Relaxed structures: YSbS3

In YSbS3, one Sb atom in 6 was replaced by Si, P or Pb. All runs used one cell of 30 atoms, in which the atoms and the lattice relaxed.

Si substituting for Sb in YSbS3 (P21/m), 1 in 6, spin-polarized, relaxed in r2SCAN:
30
Lattice="7.5253 -3.9893 -0.1623 -0.3651 3.9888 7.6929 -7.5271 -7.9822 0.1649" pbc="T T T"
S 1.439 -6.984 0.098
S 1.424 -3.027 0.185
S -6.083 -6.953 0.341
Sb 4.389 -2.944 1.268
Sb -3.122 -7.045 1.377
Sb -3.131 -2.981 1.455
Y 0.544 -4.992 1.837
Y 0.578 -0.988 1.776
Y 0.564 -8.99 1.872
S 3.329 -5.013 2.513
S 3.35 -0.979 2.524
S -4.182 -4.982 2.586
S 6.422 -3.001 2.753
S -1.113 -6.992 2.912
S -1.103 -2.978 2.904
S 0.734 -4.993 4.798
S 0.732 -0.999 4.784
S -6.704 -4.989 5.001
S 3.803 -2.992 5.105
S -3.74 -6.79 5.324
S -3.752 -3.187 5.317
Y -0.897 -6.959 5.904
Y -0.94 -3.017 5.851
Y -0.918 0.991 5.879
Si -4.773 -4.992 6.005
Sb 2.706 -4.981 6.311
Sb 2.685 -0.993 6.301
S 5.768 -0.971 7.336
S -1.767 -1.033 7.502
S -1.746 -4.984 7.615

Si substituting for Sb in YSbS3 (P21/m), 1 in 6, spin-polarized, relaxed in PBEsol:
30
Lattice="7.4173 -3.9329 -0.1621 -0.3629 3.9327 7.5379 -7.4207 -7.8724 0.1657" pbc="T T T"
S 1.414 -6.893 0.1
S 1.434 -2.954 0.15
S -5.974 -6.888 0.294
Sb 4.302 -2.891 1.181
Sb -3.114 -6.947 1.301
Sb -3.11 -2.943 1.364
Y 0.554 -4.922 1.828
Y 0.575 -0.973 1.79
Y 0.571 -8.867 1.859
S 3.283 -4.94 2.486
S 3.301 -0.953 2.52
S -4.121 -4.925 2.579
S 6.338 -2.954 2.693
S -1.088 -2.938 2.843
S -1.094 -6.898 2.853
S 0.721 -4.923 4.692
S 0.716 -0.991 4.681
S -6.623 -4.919 4.913
S 3.761 -2.951 4.944
S -3.705 -6.694 5.202
S -3.708 -3.147 5.192
Y -0.91 -6.871 5.729
Y -0.937 -2.975 5.708
Y -0.915 0.983 5.721
Si -4.736 -4.919 6.038
Sb 2.709 -4.929 6.211
Sb 2.691 -0.97 6.202
S 5.659 -0.956 7.213
S -1.75 -1.005 7.371
S -1.738 -4.933 7.465

Si substituting for Sb in YSbS3 (P21/m), 1 in 6, spin-polarized, relaxed in HSE06:
30
Lattice="7.5006 -3.9733 -0.1835 -0.3865 3.9725 7.6595 -7.502 -7.9495 0.1863" pbc="T T T"
S 1.435 -6.958 0.105
S 1.425 -3.01 0.181
S -6.059 -6.93 0.359
Sb 4.364 -2.936 1.237
Sb -3.126 -7.01 1.374
Sb -3.134 -2.97 1.448
Y 0.536 -4.972 1.819
Y 0.566 -0.984 1.765
Y 0.553 -8.953 1.852
S 3.321 -4.993 2.485
S 3.343 -0.976 2.496
S -4.167 -4.962 2.593
S 6.39 -2.99 2.716
S -1.12 -6.962 2.896
S -1.11 -2.967 2.888
S 0.724 -4.973 4.781
S 0.722 -0.997 4.768
S -6.697 -4.967 5
S 3.766 -2.98 5.071
S -3.754 -6.772 5.315
S -3.763 -3.164 5.309
Y -0.949 -3.006 5.835
Y -0.909 -6.931 5.883
Y -0.927 0.987 5.857
Si -4.775 -4.97 6.013
Sb 2.691 -4.96 6.286
Sb 2.674 -0.986 6.274
S 5.721 -0.97 7.281
S -1.787 -1.025 7.468
S -1.773 -4.968 7.577

P substituting for Sb in YSbS3 (P21/m), 1 in 6, relaxed in r2SCAN:
30
Lattice="7.5112 -3.9847 -0.1981 -0.4018 3.9835 7.6798 -7.5115 -7.97 0.2003" pbc="T T T"
S 1.442 -6.972 0.092
S 1.41 -3.043 0.201
S -6.078 -6.929 0.385
Sb 4.36 -2.936 1.258
Sb -3.139 -7.041 1.381
Sb -3.139 -2.974 1.447
Y 0.533 -4.999 1.839
Y 0.565 -0.982 1.777
Y 0.575 -8.969 1.86
S 3.332 -5.01 2.512
S 3.335 -0.975 2.522
S -4.156 -4.978 2.594
S 6.406 -2.977 2.724
S -1.122 -7.004 2.917
S -1.112 -2.973 2.894
S 0.706 -4.984 4.776
S 0.699 -1 4.769
S -6.639 -4.98 5.049
S 3.764 -2.983 5.079
S -3.82 -3.255 5.249
S -3.809 -6.711 5.255
Y -0.984 -3.023 5.833
Y -0.922 -6.945 5.889
Y -0.936 0.993 5.872
P -4.779 -4.986 6.185
Sb 2.686 -4.991 6.27
Sb 2.66 -0.957 6.265
S 5.72 -0.961 7.275
S -1.81 -1.041 7.478
S -1.78 -4.981 7.585

P substituting for Sb in YSbS3 (P21/m), 1 in 6, relaxed in PBEsol:
30
Lattice="7.4088 -3.9359 -0.204 -0.4063 3.9352 7.5223 -7.4095 -7.8731 0.2057" pbc="T T T"
S 1.419 -6.888 0.087
S 1.415 -2.99 0.178
S -5.985 -6.852 0.358
Sb 4.274 -2.895 1.175
Sb -3.132 -6.962 1.31
Sb -3.118 -2.939 1.364
Y 0.576 -8.859 1.847
Y 0.539 -4.937 1.83
Y 0.564 -0.967 1.78
S 3.289 -4.945 2.484
S 3.287 -0.956 2.513
S -4.097 -4.925 2.588
S 6.326 -2.937 2.663
S -1.095 -2.936 2.834
S -1.108 -6.921 2.861
S 0.686 -4.921 4.671
S 0.676 -0.993 4.663
S 3.717 -2.95 4.924
S -6.564 -4.918 4.965
S -3.77 -6.637 5.128
S -3.782 -3.203 5.115
Y -0.936 -6.863 5.726
Y -0.986 -2.983 5.687
Y -0.937 0.984 5.725
P -4.709 -4.923 6.118
Sb 2.677 -4.948 6.176
Sb 2.651 -0.953 6.17
S 5.611 -0.947 7.142
S -1.805 -1.019 7.345
S -1.787 -4.926 7.432

P substituting for Sb in YSbS3 (P21/m), 1 in 6, relaxed in HSE06:
30
Lattice="7.49 -3.9674 -0.2197 -0.4237 3.9661 7.6446 -7.4902 -7.9353 0.2219" pbc="T T T"
S 1.44 -6.941 0.095
S 1.409 -3.026 0.198
S -6.06 -6.9 0.405
Sb 4.338 -2.926 1.226
Sb -3.143 -7.007 1.378
Sb -3.141 -2.963 1.439
Y 0.565 -8.929 1.843
Y 0.525 -4.977 1.821
Y 0.554 -0.978 1.765
S 3.325 -4.986 2.481
S 3.329 -0.971 2.494
S -4.144 -4.957 2.596
S 6.377 -2.964 2.687
S -1.131 -6.971 2.9
S -1.12 -2.961 2.878
S 0.688 -0.997 4.75
S 0.696 -4.963 4.756
S 3.727 -2.973 5.045
S -6.63 -4.957 5.05
S -3.827 -6.684 5.249
S -3.836 -3.237 5.242
Y -0.994 -3.01 5.815
Y -0.947 0.988 5.849
Y -0.935 -6.912 5.867
P -4.782 -4.964 6.183
Sb 2.67 -4.976 6.244
Sb 2.646 -0.958 6.239
S 5.676 -0.958 7.218
S -1.831 -1.033 7.442
S -1.804 -4.959 7.547

Pb substituting for Sb in YSbS3 (P21/m), 1 in 6, relaxed in r2SCAN:
30
Lattice="7.5571 -4.0419 -0.1442 -0.344 4.0478 7.7196 -7.5602 -8.0894 0.1377" pbc="T T T"
S 1.367 -7.087 0.227
S 1.408 -3.025 0.163
S -6.164 -7.082 0.339
Sb 4.453 -3.063 1.242
Sb -3.138 -7.012 1.449
Sb -3.116 -3.042 1.466
Y 0.565 -5.043 1.84
Y 0.57 -1.026 1.849
Y 0.506 -9.099 1.872
S 3.388 -1.031 2.417
S 3.366 -5.027 2.452
S -4.208 -5.049 2.701
S 6.432 -3.086 2.728
S -1.126 -7.014 2.884
S -1.096 -3.042 2.92
S 0.752 -5.041 4.832
S 0.763 -1.014 4.825
S -6.964 -5.057 4.881
S 3.847 -3.031 5.034
S -3.624 -7.317 5.19
S -3.618 -2.795 5.205
Y -0.905 -7.113 5.866
Y -0.906 -3.003 5.913
Y -0.892 1.029 5.851
Sb 2.831 -1.046 6.247
Sb 2.812 -5.023 6.251
Pb -4.778 -5.049 6.462
S -1.781 -5.056 7.542
S 5.803 -1.05 7.453
S -1.756 -0.957 7.591

Pb substituting for Sb in YSbS3 (P21/m), 1 in 6, relaxed in PBEsol:
30
Lattice="7.449 -3.9919 -0.1432 -0.3399 3.9993 7.5768 -7.4529 -7.991 0.1351" pbc="T T T"
S 1.393 -3.005 0.147
S 1.374 -6.994 0.195
S -6.059 -6.986 0.318
Sb 4.365 -3.021 1.177
Sb -3.109 -6.934 1.37
Sb -3.1 -3.003 1.393
Y 0.568 -4.984 1.842
Y 0.575 -1.016 1.838
Y 0.51 -8.986 1.86
S 3.338 -1.018 2.416
S 3.315 -4.967 2.451
S -4.159 -4.984 2.667
S 6.351 -3.049 2.683
S -1.099 -6.933 2.838
S -1.074 -3.003 2.871
S 0.731 -4.978 4.741
S 0.746 -0.996 4.731
S -6.858 -4.995 4.791
S 3.786 -2.994 4.916
S -3.572 -7.207 5.058
S -3.569 -2.781 5.075
Y -0.901 -7.018 5.731
Y -0.902 1.012 5.71
Y -0.902 -2.965 5.765
Sb 2.781 -4.963 6.194
Sb 2.798 -1.027 6.19
Pb -4.686 -4.991 6.354
S 5.711 -1.032 7.319
S -1.761 -4.985 7.429
S -1.747 -0.952 7.462

Pb substituting for Sb in YSbS3 (P21/m), 1 in 6, relaxed in HSE06:
30
Lattice="7.5266 -4.0311 -0.1494 -0.352 4.0306 7.6853 -7.5283 -8.0655 0.1519" pbc="T T T"
S 1.371 -7.062 0.235
S 1.41 -3.016 0.168
S -6.132 -7.06 0.353
Sb 4.424 -3.063 1.23
Sb -3.128 -7.001 1.441
Sb -3.115 -3.039 1.455
Y 0.556 -5.026 1.835
Y 0.562 -1.022 1.837
Y 0.5 -9.071 1.865
S 3.355 -5.017 2.438
S 3.376 -1.031 2.396
S -4.187 -5.038 2.681
S 6.398 -3.076 2.71
S -1.127 -6.996 2.877
S -1.102 -3.029 2.908
S 0.747 -5.033 4.821
S 0.76 -1.017 4.81
S -6.943 -5.049 4.871
S 3.82 -3.027 5.019
S -3.615 -7.301 5.184
S -3.61 -2.784 5.193
Y -0.893 1.018 5.835
Y -0.906 -7.1 5.857
Y -0.905 -3 5.899
Sb 2.801 -5.007 6.233
Sb 2.819 -1.047 6.227
Pb -4.767 -5.034 6.445
S 5.767 -1.055 7.414
S -1.783 -5.046 7.517
S -1.761 -0.962 7.563
